Relaxed structures from a DFT study of interstitial Mo in BN (F-43m)

They can include metastable forms and reference structures, such as a clean host or a free molecule. Learned potentials proposed many of the starting structures, and made any amorphous part.

A periodic cell (B140MoN140, charge +2), relaxed in r2SCAN:
281
Lattice="0 -10.829 -7.2194 10.829 7.2194 0 7.2194 0 10.829" pbc="T T T"
B 10.826 -3.605 -7.213
N 0.898 -9.926 -6.31
N 2.696 -8.119 -6.309
N 9.931 -4.522 -6.32
B 3.593 -9.025 -5.404
B 1.787 -7.228 -5.415
B 5.408 -7.218 -5.406
B 7.226 -5.416 -5.417
B 9.028 -3.618 -5.412
B 10.824 -1.809 -5.401
N 4.555 -4.491 -4.552
N 2.694 -9.929 -4.503
N 0.893 -8.117 -4.48
N 4.495 -8.117 -4.501
N 2.736 -6.316 -4.548
N 6.314 -6.316 -4.51
N 8.122 -4.52 -4.511
N 6.334 -2.702 -4.52
N 9.923 -2.717 -4.505
B 2.066 -5.225 -3.897
B 3.723 -3.525 -3.695
B 1.794 -9.034 -3.592
B 3.61 -7.227 -3.591
B 7.21 -7.218 -3.599
B 5.428 -5.411 -3.618
B 9.023 -5.419 -3.605
B 7.221 -3.619 -3.613
B 10.822 -3.622 -3.603
B 9.001 -1.839 -3.598
B 10.78 -0.061 -3.545
N 2.843 -4.412 -2.808
N 2.697 -8.131 -2.689
N 6.302 -8.117 -2.701
N 4.503 -6.312 -2.708
N 8.115 -6.316 -2.703
N 6.31 -4.516 -2.709
N 9.921 -4.52 -2.701
N 4.551 -2.669 -2.729
N 8.102 -2.733 -2.699
N 11.722 -2.719 -2.692
N 9.871 -0.963 -2.676
N 6.318 -0.903 -2.706
N 8.092 0.864 -2.684
Mo 0.736 -4.597 -2.621
N 11.555 0.664 -2.438
B 2.068 -3.321 -1.996
B 3.606 -9.038 -1.79
B 5.412 -7.225 -1.795
B 9.021 -7.217 -1.804
B 3.639 -5.43 -1.791
B 7.215 -5.421 -1.801
B 10.826 -5.422 -1.801
B 5.42 -3.612 -1.809
B 9.013 -3.63 -1.795
B 12.629 -3.623 -1.795
B 10.808 -1.852 -1.771
B 7.192 -1.836 -1.796
B 3.665 -1.743 -1.828
B 8.939 -0.091 -1.769
B 5.42 0.012 -1.806
B 7.199 1.792 -1.788
B 12.636 -0.093 -1.721
B 10.808 1.327 -1.324
N 4.508 -8.127 -0.896
N 8.117 -8.117 -0.902
N 2.702 -6.331 -0.89
N 6.307 -6.319 -0.899
N 9.924 -6.32 -0.9
N 4.502 -4.516 -0.906
N 8.11 -4.524 -0.896
N 11.729 -4.522 -0.894
N 2.737 -2.668 -0.905
N 6.295 -2.727 -0.896
N 9.91 -2.737 -0.879
N 13.536 -2.724 -0.889
N 8.065 -0.959 -0.875
N 0.907 -0.896 -0.909
N 4.519 -0.887 -0.903
N 6.303 0.898 -0.888
N 8.087 2.687 -0.861
N 9.948 4.48 -0.919
N 11.724 -0.987 -0.819
N 9.74 0.729 -0.728
N 11.556 2.441 -0.665
B 5.414 -9.024 0.006
B 3.618 -7.239 0.019
B 7.217 -7.22 0.003
B 5.413 -5.426 0.009
B 9.02 -5.424 0.003
B 12.635 -5.421 0.003
B 3.609 -3.628 0.007
B 7.206 -3.628 0.007
B 10.826 -3.634 0.016
B 14.44 -3.615 0.005
B 12.639 -1.856 0.044
B 1.788 -1.798 0.006
B 5.401 -1.814 0.005
B 8.997 -1.849 0.026
B 3.6 0.007 0.004
B 7.181 -0.021 0.022
B 5.4 1.806 0.009
B 7.2 3.606 0.021
B 9.031 5.406 0.002
B 10.81 -0.132 0.131
B 12.638 1.724 0.089
B 8.938 1.775 0.088
B 10.782 3.552 0.058
N 6.317 -8.123 0.904
N 4.512 -6.326 0.909
N 8.117 -6.32 0.907
N 11.733 -6.322 0.905
N 2.701 -4.529 0.91
N 6.305 -4.521 0.907
N 9.922 -4.526 0.913
N 13.543 -4.52 0.905
N 4.496 -2.718 0.9
N 8.102 -2.729 0.917
N 11.735 -2.741 0.931
N 15.348 -2.712 0.906
N 2.694 -0.906 0.901
N 6.289 -0.915 0.913
N 13.545 -0.923 0.922
N 4.494 0.905 0.91
N 6.296 2.707 0.92
N 8.121 4.505 0.906
N 11.725 4.485 0.893
N 9.9 -0.969 0.967
N 11.728 0.822 0.981
N 8.061 0.884 0.953
N 9.872 2.682 0.954
B 7.218 -9.02 1.805
B 5.418 -7.226 1.811
B 9.021 -7.222 1.804
B 7.214 -5.422 1.806
B 10.834 -5.424 1.804
B 5.402 -3.619 1.806
B 9.021 -3.623 1.809
B 12.649 -3.626 1.812
B 16.245 -3.603 1.807
B 3.593 -1.812 1.805
B 7.202 -1.811 1.808
B 10.833 -1.845 1.839
B 14.453 -1.814 1.815
B 1.794 -0.003 1.812
B 5.39 -0.003 1.811
B 8.999 -0.011 1.832
B 12.645 -0.042 1.85
B 7.182 1.804 1.833
B 10.812 1.78 1.841
B 14.442 1.791 1.817
B 8.999 3.603 1.833
B 12.625 3.596 1.809
B 10.823 5.404 1.807
N 6.323 -9.927 2.709
N 8.119 -8.123 2.711
N 6.318 -6.32 2.713
N 9.925 -6.32 2.708
N 4.508 -4.519 2.71
N 8.118 -4.515 2.711
N 11.748 -4.522 2.702
N 15.357 -4.521 2.705
N 6.303 -2.709 2.705
N 9.932 -2.721 2.715
N 13.555 -2.716 2.709
N 4.493 -0.906 2.707
N 8.104 -0.895 2.705
N 11.742 -0.929 2.73
N 15.353 -0.905 2.715
N 6.285 0.908 2.717
N 9.915 0.895 2.721
N 13.547 0.892 2.72
N 8.098 2.711 2.724
N 11.727 2.697 2.71
N 9.921 4.507 2.711
N 13.526 4.505 2.704
N 11.726 6.308 2.708
B 9.018 -9.023 3.614
B 7.216 -7.226 3.609
B 10.825 -7.221 3.607
B 5.41 -5.42 3.605
B 9.031 -5.415 3.594
B 12.653 -5.416 3.598
B 7.215 -3.6 3.588
B 10.864 -3.608 3.584
B 14.459 -3.612 3.606
B 5.397 -1.802 3.599
B 9.034 -1.775 3.576
B 12.66 -1.81 3.612
B 16.251 -1.807 3.615
B 3.595 -0.005 3.616
B 7.205 0.023 3.598
B 10.839 0.004 3.608
B 14.453 -0.003 3.618
B 5.396 1.807 3.622
B 9.015 1.817 3.612
B 12.637 1.801 3.611
B 10.825 3.608 3.612
B 14.427 3.606 3.606
B 12.625 5.407 3.612
N 8.123 -6.314 4.513
N 11.744 -6.316 4.498
N 6.316 -4.506 4.506
N 9.965 -4.496 4.471
N 13.558 -4.513 4.5
N 4.503 -2.707 4.505
N 8.136 -2.657 4.458
N 11.761 -2.701 4.496
N 15.356 -2.711 4.514
N 6.304 -0.874 4.485
N 9.94 -0.88 4.491
N 13.556 -0.901 4.514
N 17.151 -0.901 4.524
N 4.499 0.901 4.519
N 8.115 0.924 4.499
N 11.739 0.908 4.508
N 15.354 0.904 4.522
N 9.925 2.713 4.512
N 13.536 2.706 4.509
N 11.729 4.507 4.514
N 13.529 6.31 4.515
B 9.107 -3.513 5.284
B 7.23 -1.721 5.333
B 7.21 -5.417 5.37
B 10.888 -5.396 5.358
B 5.396 -3.611 5.388
B 12.676 -3.599 5.385
B 10.877 -1.76 5.37
B 14.455 -1.805 5.411
B 5.405 0.012 5.414
B 9.039 0.048 5.378
B 12.653 0.015 5.405
B 16.25 -0.003 5.425
B 7.214 1.817 5.413
B 10.837 1.818 5.408
B 14.437 1.807 5.409
B 12.633 3.608 5.414
B 14.43 5.412 5.415
N 8.196 -4.396 6.134
N 6.3 -2.637 6.248
N 9.983 -2.644 6.253
N 11.758 -0.877 6.299
N 15.348 -0.907 6.324
N 8.141 -0.841 6.262
N 6.314 0.911 6.314
N 9.937 0.924 6.304
N 13.547 0.907 6.315
N 11.736 2.712 6.316
N 15.336 2.711 6.311
N 13.536 4.509 6.317
N 15.339 6.319 6.316
N 17.167 0.917 6.352
B 7.411 -3.263 6.872
B 9.11 -1.668 7.12
B 12.666 -1.779 7.202
B 7.223 0.029 7.204
B 10.863 0.044 7.199
B 14.431 -0.012 7.221
B 9.028 1.818 7.213
B 12.644 1.815 7.216
B 16.183 1.772 7.225
B 10.83 3.61 7.219
B 14.433 3.612 7.219
B 16.229 5.441 7.223
N 8.199 -2.521 8.003
N 6.322 -0.892 8.114
N 9.968 -0.85 8.095
N 8.125 0.91 8.116
N 11.745 0.921 8.12
N 9.926 2.709 8.123
N 13.54 2.707 8.127
N 15.337 4.517 8.119
N 16.92 2.644 8.187
B 7.213 -1.756 9.025
B 9.033 0.025 9.016
B 10.831 1.814 9.024
B 12.636 3.61 9.026
B 14.44 5.417 9.025
B 16.183 3.605 9.059
N 9.924 0.908 9.928
N 11.727 2.709 9.931
N 13.542 4.509 9.928

A periodic cell (B140MoN140, charge -2), relaxed in r2SCAN with forces of up to 0.19 eV/Å left:
281
Lattice="0 -10.829 -7.2194 10.829 7.2194 0 7.2194 0 10.829" pbc="T T T"
N 0.912 -9.936 -6.331
N 2.712 -8.14 -6.335
N 9.929 -4.514 -6.325
B 3.62 -9.021 -5.408
B 1.807 -7.252 -5.438
B 5.426 -7.226 -5.413
B 7.227 -5.415 -5.411
B 9.037 -3.615 -5.422
B 10.839 -1.824 -5.429
N 2.705 -6.375 -4.557
N 4.587 -4.597 -4.567
N 2.712 -9.895 -4.488
N 0.898 -8.137 -4.522
N 4.525 -8.118 -4.509
N 6.343 -6.335 -4.509
N 8.131 -4.514 -4.512
N 6.324 -2.716 -4.499
N 9.93 -2.714 -4.516
B 1.81 -9.02 -3.609
B 3.622 -7.237 -3.612
B 7.236 -7.227 -3.605
B 1.794 -5.497 -3.62
B 5.472 -5.475 -3.592
B 9.035 -5.415 -3.612
B 3.683 -4.069 -3.615
B 7.232 -3.621 -3.602
B 10.84 -3.614 -3.62
B 5.447 -1.795 -3.559
B 9.026 -1.816 -3.611
B 10.819 -0.021 -3.617
N 2.811 -4.83 -2.783
N 2.706 -8.115 -2.7
N 6.332 -8.124 -2.704
N 4.566 -6.375 -2.693
N 8.139 -6.321 -2.704
N 6.358 -4.545 -2.695
N 9.934 -4.512 -2.706
Mo 2.676 -2.777 -2.692
N 8.13 -2.716 -2.7
N 11.73 -2.705 -2.706
N 6.356 -0.879 -2.692
N 9.918 -0.918 -2.708
N 8.116 0.893 -2.707
N 11.703 0.861 -2.712
N 4.743 -2.647 -2.52
B 3.606 -9.013 -1.802
B 5.438 -7.241 -1.795
B 3.636 -5.502 -1.769
B 7.246 -5.431 -1.793
B 10.836 -5.414 -1.809
B 9.033 -3.616 -1.799
B 12.632 -3.604 -1.811
B 7.24 -1.809 -1.781
B 10.827 -1.81 -1.804
B 5.455 0.037 -1.788
B 9.014 -0.015 -1.799
B 12.627 -0.006 -1.797
B 7.227 1.811 -1.801
B 10.787 1.757 -1.806
B 5.5 -3.643 -1.743
B 1.184 -3.367 -1.485
B 3.947 -1.886 -1.469
N 0.869 -0.903 -0.974
N 4.508 -8.118 -0.894
N 8.125 -8.11 -0.908
N 2.705 -6.347 -0.872
N 6.339 -6.331 -0.891
N 9.937 -6.318 -0.902
N 4.557 -4.553 -0.873
N 8.144 -4.522 -0.888
N 11.733 -4.509 -0.902
N 9.931 -2.712 -0.894
N 13.529 -2.7 -0.903
N 8.13 -0.909 -0.886
N 11.724 -0.909 -0.896
N 6.346 0.927 -0.892
N 9.896 0.871 -0.896
N 11.619 2.59 -0.853
N 8.11 2.706 -0.897
N 9.826 4.526 -0.878
N 6.39 -2.72 -0.84
N 4.621 -0.795 -0.821
N 3.009 -2.619 -0.661
B 1.553 -2.206 -0.372
B 5.399 -9.008 0
B 3.605 -7.225 0.017
B 7.226 -7.22 0.005
B 5.436 -5.431 0.018
B 9.038 -5.422 0.008
B 12.635 -5.412 -0.004
B 7.256 -3.618 0.037
B 10.833 -3.612 0.005
B 14.428 -3.599 -0.006
B 9.033 -1.81 0.016
B 12.63 -1.803 0.004
B 0.026 -0.021 -0.021
B 7.232 0.007 0.015
B 10.822 -0.005 0.008
B 5.428 1.817 0.011
B 9.011 1.801 0.009
B 12.622 1.798 0.004
B 7.221 3.616 0.005
B 10.784 3.607 0.026
B 8.995 5.419 0.008
B 3.681 -3.637 0.082
B 5.483 -1.799 0.075
B 3.611 0.013 0.058
N 6.308 -8.112 0.903
N 4.516 -6.325 0.917
N 8.134 -6.323 0.909
N 11.737 -6.316 0.902
N 2.71 -4.527 0.921
N 6.343 -4.524 0.927
N 9.936 -4.516 0.911
N 13.532 -4.507 0.899
N 8.147 -2.711 0.932
N 11.731 -2.707 0.908
N 15.32 -2.69 0.9
N 6.355 -0.888 0.941
N 9.928 -0.905 0.915
N 13.531 -0.905 0.912
N 4.546 0.945 0.922
N 8.121 0.904 0.912
N 11.724 0.893 0.915
N 6.329 2.719 0.906
N 9.881 2.698 0.924
N 8.107 4.519 0.915
N 11.696 4.476 0.935
N 4.59 -2.712 0.978
N 2.803 -0.805 0.994
B 7.207 -9.015 1.797
B 5.413 -7.219 1.81
B 9.03 -7.228 1.806
B 7.23 -5.423 1.815
B 10.836 -5.419 1.808
B 5.443 -3.606 1.84
B 9.038 -3.612 1.823
B 12.635 -3.608 1.806
B 16.218 -3.59 1.797
B 3.612 -1.759 1.8
B 7.238 -1.8 1.83
B 10.832 -1.804 1.815
B 14.432 -1.8 1.807
B 1.852 -0.012 1.785
B 5.422 0.019 1.823
B 9.028 0.009 1.81
B 12.631 0.001 1.809
B 7.224 1.814 1.81
B 10.82 1.814 1.803
B 14.437 1.8 1.814
B 9.015 3.616 1.811
B 12.631 3.621 1.8
B 10.848 5.417 1.795
N 6.311 -9.924 2.7
N 8.122 -8.124 2.702
N 6.32 -6.323 2.712
N 9.934 -6.322 2.707
N 4.518 -4.518 2.718
N 8.13 -4.517 2.715
N 11.736 -4.514 2.709
N 15.323 -4.498 2.705
N 6.333 -2.705 2.725
N 9.935 -2.706 2.72
N 13.536 -2.704 2.707
N 4.535 -0.883 2.733
N 8.129 -0.889 2.713
N 11.736 -0.9 2.708
N 15.34 -0.904 2.711
N 6.325 0.919 2.714
N 9.929 0.919 2.699
N 13.537 0.897 2.713
N 8.123 2.716 2.711
N 11.731 2.707 2.708
N 9.926 4.519 2.707
N 13.538 4.52 2.703
N 11.74 6.321 2.704
B 9.03 -9.049 3.592
B 7.223 -7.227 3.608
B 10.834 -7.238 3.598
B 5.415 -5.419 3.613
B 9.028 -5.419 3.614
B 12.641 -5.417 3.605
B 7.213 -3.605 3.608
B 10.838 -3.61 3.619
B 14.439 -3.607 3.606
B 5.409 -1.789 3.607
B 9.024 -1.786 3.606
B 12.642 -1.804 3.608
B 16.247 -1.812 3.606
B 3.611 0.018 3.607
B 7.215 0.016 3.605
B 10.833 0.025 3.59
B 14.439 -0.003 3.612
B 5.42 1.812 3.614
B 9.029 1.826 3.595
B 12.635 1.809 3.606
B 10.834 3.62 3.598
B 14.434 3.62 3.597
B 12.637 5.422 3.593
N 8.124 -6.326 4.508
N 11.74 -6.336 4.494
N 6.314 -4.517 4.51
N 9.932 -4.512 4.514
N 13.545 -4.512 4.51
N 4.5 -2.701 4.5
N 8.084 -2.695 4.478
N 11.75 -2.706 4.504
N 15.342 -2.711 4.513
N 6.295 -0.882 4.497
N 13.542 -0.906 4.514
N 17.148 -0.911 4.507
N 9.935 -0.846 4.461
N 4.508 0.921 4.515
N 8.117 0.938 4.487
N 11.74 0.911 4.506
N 15.342 0.895 4.511
N 9.934 2.725 4.497
N 13.537 2.711 4.506
N 11.735 4.518 4.508
N 13.533 6.328 4.507
B 10.826 -5.466 5.378
B 7.223 -5.416 5.416
B 5.395 -3.607 5.398
B 8.995 -3.558 5.385
B 12.652 -3.606 5.41
B 7.17 -1.789 5.382
B 10.844 -1.767 5.366
B 14.442 -1.811 5.42
B 5.397 0.02 5.407
B 12.641 -0.001 5.419
B 16.247 -0.008 5.41
B 9.016 0.066 5.357
B 7.218 1.82 5.409
B 10.836 1.83 5.393
B 14.437 1.805 5.408
B 9.035 3.613 5.411
B 12.637 3.616 5.406
B 14.429 5.424 5.4
N 9.806 -2.507 6.085
N 8.005 -0.81 6.233
N 8.121 -4.511 6.319
N 6.27 -2.704 6.282
N 11.749 -0.897 6.321
N 15.345 -0.909 6.316
N 6.288 0.937 6.306
N 13.544 0.905 6.314
N 17.14 0.891 6.312
N 9.933 0.961 6.267
N 11.741 2.717 6.31
N 15.328 2.704 6.307
N 13.534 4.518 6.31
N 15.319 6.331 6.301
B 9.084 -1.487 6.903
B 7.135 -3.637 7.204
B 7.165 0.045 7.204
B 14.448 0.001 7.225
B 10.848 0.054 7.188
B 9.021 1.82 7.205
B 12.645 1.812 7.216
B 16.223 1.787 7.218
B 10.837 3.608 7.217
B 14.436 3.613 7.212
B 16.215 5.429 7.199
N 9.837 -0.704 7.929
N 6.245 -0.858 8.091
N 8.084 0.942 8.101
N 11.756 0.924 8.119
N 9.933 2.708 8.117
N 13.543 2.713 8.117
N 17.086 2.663 8.114
N 15.325 4.518 8.11
N 7.803 -2.775 8.158
B 7.11 -1.773 8.995
B 9.001 0.011 8.973
B 10.834 1.794 9.024
B 12.639 3.608 9.021
B 16.213 3.609 9.03
B 14.436 5.42 9.019
N 9.931 0.894 9.911
N 11.741 2.706 9.921
N 13.539 4.515 9.924

A periodic cell (B140MoN140, charge -1, net moment 1 μB), relaxed in r2SCAN with forces of up to 0.16 eV/Å left:
281
Lattice="0 -10.829 -7.2194 10.829 7.2194 0 7.2194 0 10.829" pbc="T T T"
N 0.902 -9.926 -6.323
N 2.708 -8.132 -6.331
N 9.924 -4.509 -6.32
B 3.608 -9.021 -5.416
B 1.809 -7.232 -5.426
B 5.417 -7.226 -5.419
B 7.222 -5.417 -5.415
B 9.03 -3.611 -5.418
B 10.83 -1.808 -5.418
N 4.591 -4.569 -4.562
N 2.703 -9.915 -4.508
N 0.9 -8.127 -4.516
N 4.516 -8.126 -4.518
N 2.715 -6.353 -4.543
N 6.339 -6.339 -4.515
N 8.127 -4.515 -4.513
N 6.331 -2.718 -4.512
N 9.926 -2.708 -4.511
B 1.802 -9.019 -3.609
B 3.621 -7.234 -3.611
B 7.231 -7.23 -3.612
B 1.841 -5.452 -3.611
B 5.471 -5.476 -3.6
B 9.03 -5.416 -3.612
B 7.235 -3.624 -3.604
B 10.829 -3.608 -3.61
B 5.441 -1.822 -3.598
B 9.025 -1.809 -3.608
B 10.828 -0.003 -3.611
B 3.859 -3.953 -3.479
N 2.874 -4.767 -2.761
N 2.704 -8.12 -2.705
N 6.324 -8.128 -2.711
N 4.564 -6.378 -2.694
N 8.137 -6.327 -2.708
N 6.369 -4.558 -2.69
N 9.929 -4.513 -2.705
Mo 2.61 -2.73 -2.7
N 8.127 -2.717 -2.7
N 11.728 -2.704 -2.705
N 6.326 -0.909 -2.7
N 9.921 -0.91 -2.705
N 8.104 0.885 -2.707
N 11.726 0.887 -2.706
N 4.693 -2.796 -2.624
B 3.602 -9.016 -1.803
B 5.434 -7.244 -1.798
B 3.64 -5.499 -1.76
B 7.25 -5.441 -1.792
B 10.832 -5.414 -1.806
B 9.03 -3.616 -1.797
B 12.63 -3.605 -1.806
B 7.23 -1.818 -1.789
B 10.825 -1.806 -1.801
B 5.436 0.018 -1.808
B 9.008 -0.016 -1.801
B 12.63 -0.003 -1.796
B 7.218 1.805 -1.805
B 10.785 1.753 -1.802
B 5.504 -3.68 -1.738
B 1.214 -3.474 -1.554
B 3.872 -1.932 -1.482
N 4.506 -8.123 -0.895
N 8.119 -8.111 -0.913
N 2.708 -6.351 -0.869
N 6.335 -6.334 -0.89
N 9.934 -6.319 -0.904
N 4.55 -4.557 -0.859
N 8.14 -4.525 -0.888
N 11.731 -4.51 -0.903
N 6.366 -2.728 -0.854
N 9.927 -2.711 -0.895
N 13.528 -2.701 -0.902
N 0.904 -0.899 -0.932
N 8.118 -0.914 -0.892
N 11.724 -0.907 -0.896
N 4.591 -0.848 -0.853
N 6.326 0.911 -0.901
N 9.893 0.872 -0.897
N 8.105 2.704 -0.898
N 9.841 4.528 -0.866
N 11.627 2.585 -0.83
N 2.913 -2.648 -0.653
B 5.395 -9.01 0.001
B 3.606 -7.232 0.019
B 7.223 -7.221 0.006
B 5.434 -5.439 0.026
B 9.036 -5.422 0.008
B 12.633 -5.412 -0.003
B 7.249 -3.625 0.032
B 10.83 -3.612 0.006
B 14.428 -3.601 -0.003
B 1.821 -1.815 0.015
B 9.026 -1.811 0.011
B 12.628 -1.804 0.005
B 3.607 0.016 0.012
B 7.224 0.003 0.005
B 10.819 -0.007 0.007
B 5.414 1.808 -0.003
B 9.012 1.806 0.004
B 12.624 1.778 0.016
B 7.213 3.612 0
B 10.805 3.631 0.016
B 8.991 5.419 0.013
B 3.658 -3.658 0.086
B 5.47 -1.814 0.062
N 6.305 -8.111 0.906
N 4.515 -6.33 0.922
N 8.131 -6.322 0.909
N 11.735 -6.316 0.9
N 2.707 -4.54 0.933
N 6.337 -4.527 0.927
N 9.932 -4.515 0.911
N 13.531 -4.508 0.9
N 8.137 -2.713 0.924
N 11.728 -2.707 0.906
N 15.322 -2.693 0.903
N 2.71 -0.872 0.929
N 6.339 -0.897 0.927
N 9.923 -0.906 0.91
N 13.531 -0.908 0.913
N 4.513 0.913 0.905
N 8.115 0.905 0.904
N 11.722 0.888 0.917
N 6.314 2.709 0.899
N 9.896 2.713 0.92
N 8.102 4.517 0.912
N 11.728 4.513 0.928
N 4.566 -2.721 0.968
B 7.202 -9.008 1.799
B 5.412 -7.222 1.815
B 9.028 -7.222 1.807
B 7.23 -5.423 1.819
B 10.834 -5.416 1.808
B 5.437 -3.616 1.838
B 9.034 -3.612 1.82
B 12.632 -3.608 1.806
B 16.22 -3.59 1.801
B 3.616 -1.799 1.816
B 7.231 -1.804 1.822
B 10.828 -1.804 1.812
B 14.431 -1.802 1.809
B 1.806 0.011 1.808
B 5.411 0.007 1.808
B 9.022 0.009 1.802
B 12.629 -0.005 1.811
B 7.215 1.81 1.8
B 10.819 1.814 1.8
B 14.438 1.79 1.822
B 9.012 3.616 1.806
B 12.63 3.608 1.812
B 10.83 5.419 1.807
N 6.309 -9.92 2.705
N 8.121 -8.12 2.706
N 6.32 -6.322 2.716
N 9.931 -6.317 2.709
N 4.517 -4.522 2.722
N 8.128 -4.515 2.716
N 11.734 -4.512 2.708
N 15.325 -4.5 2.707
N 6.322 -2.707 2.717
N 9.93 -2.704 2.715
N 13.535 -2.705 2.706
N 4.506 -0.891 2.708
N 8.119 -0.889 2.703
N 11.733 -0.9 2.705
N 15.339 -0.905 2.714
N 6.31 0.911 2.7
N 9.924 0.921 2.691
N 13.536 0.894 2.717
N 8.118 2.714 2.7
N 11.729 2.708 2.706
N 9.923 4.519 2.704
N 13.536 4.514 2.708
N 11.73 6.325 2.709
B 9.025 -9.032 3.596
B 7.222 -7.22 3.614
B 10.831 -7.226 3.601
B 5.418 -5.42 3.62
B 9.029 -5.411 3.62
B 12.637 -5.415 3.604
B 7.212 -3.604 3.608
B 10.834 -3.606 3.617
B 14.439 -3.606 3.605
B 5.4 -1.797 3.6
B 9.018 -1.784 3.598
B 12.639 -1.804 3.605
B 16.244 -1.807 3.611
B 3.602 0.011 3.607
B 7.205 0.014 3.594
B 10.829 0.027 3.583
B 14.438 -0.005 3.614
B 5.412 1.808 3.606
B 9.023 1.827 3.585
B 12.634 1.806 3.608
B 10.83 3.62 3.598
B 14.436 3.61 3.607
B 12.632 5.42 3.605
N 8.125 -6.318 4.515
N 11.736 -6.326 4.5
N 6.316 -4.513 4.515
N 9.931 -4.499 4.52
N 13.546 -4.512 4.503
N 4.498 -2.703 4.502
N 8.08 -2.69 4.475
N 11.749 -2.703 4.498
N 15.343 -2.708 4.513
N 6.281 -0.884 4.485
N 13.541 -0.905 4.514
N 17.146 -0.905 4.514
N 9.93 -0.842 4.45
N 4.499 0.915 4.507
N 8.108 0.941 4.474
N 11.737 0.911 4.503
N 15.341 0.897 4.515
N 9.93 2.727 4.49
N 13.535 2.709 4.508
N 11.733 4.518 4.507
N 13.53 6.325 4.508
B 9.01 0.076 5.34
B 7.229 -5.408 5.426
B 10.832 -5.433 5.398
B 5.396 -3.608 5.403
B 12.655 -3.61 5.399
B 8.997 -3.546 5.39
B 7.162 -1.787 5.373
B 10.841 -1.764 5.355
B 14.445 -1.809 5.415
B 5.391 0.017 5.404
B 12.639 -0.002 5.415
B 16.247 -0.002 5.416
B 7.211 1.819 5.403
B 10.832 1.834 5.385
B 14.436 1.803 5.411
B 9.032 3.611 5.407
B 12.636 3.615 5.409
B 14.43 5.422 5.407
N 9.804 -2.488 6.088
N 7.986 -0.798 6.217
N 8.132 -4.493 6.331
N 6.27 -2.7 6.287
N 11.743 -0.902 6.316
N 15.343 -0.907 6.318
N 6.281 0.937 6.303
N 13.539 0.901 6.314
N 17.143 0.898 6.318
N 9.929 0.969 6.255
N 11.738 2.718 6.308
N 15.327 2.704 6.31
N 13.534 4.518 6.311
N 15.323 6.33 6.307
B 9.082 -1.443 6.863
B 7.129 -3.632 7.205
B 7.158 0.05 7.202
B 14.436 -0.008 7.221
B 10.84 0.062 7.177
B 9.016 1.826 7.199
B 12.641 1.812 7.213
B 16.217 1.785 7.22
B 10.835 3.61 7.215
B 14.436 3.613 7.214
B 16.221 5.428 7.209
N 9.804 -0.671 7.904
N 6.264 -0.86 8.111
N 11.748 0.92 8.113
N 8.074 0.952 8.101
N 9.929 2.71 8.115
N 13.538 2.712 8.117
N 17.081 2.661 8.119
N 15.328 4.517 8.115
N 7.781 -2.786 8.195
B 7.121 -1.782 9.035
B 8.991 0.035 8.957
B 10.832 1.803 9.015
B 12.636 3.61 9.02
B 16.212 3.607 9.033
B 14.434 5.419 9.021
N 9.928 0.898 9.906
N 11.734 2.707 9.92
N 13.534 4.514 9.923
B 7.227 -0.002 10.814
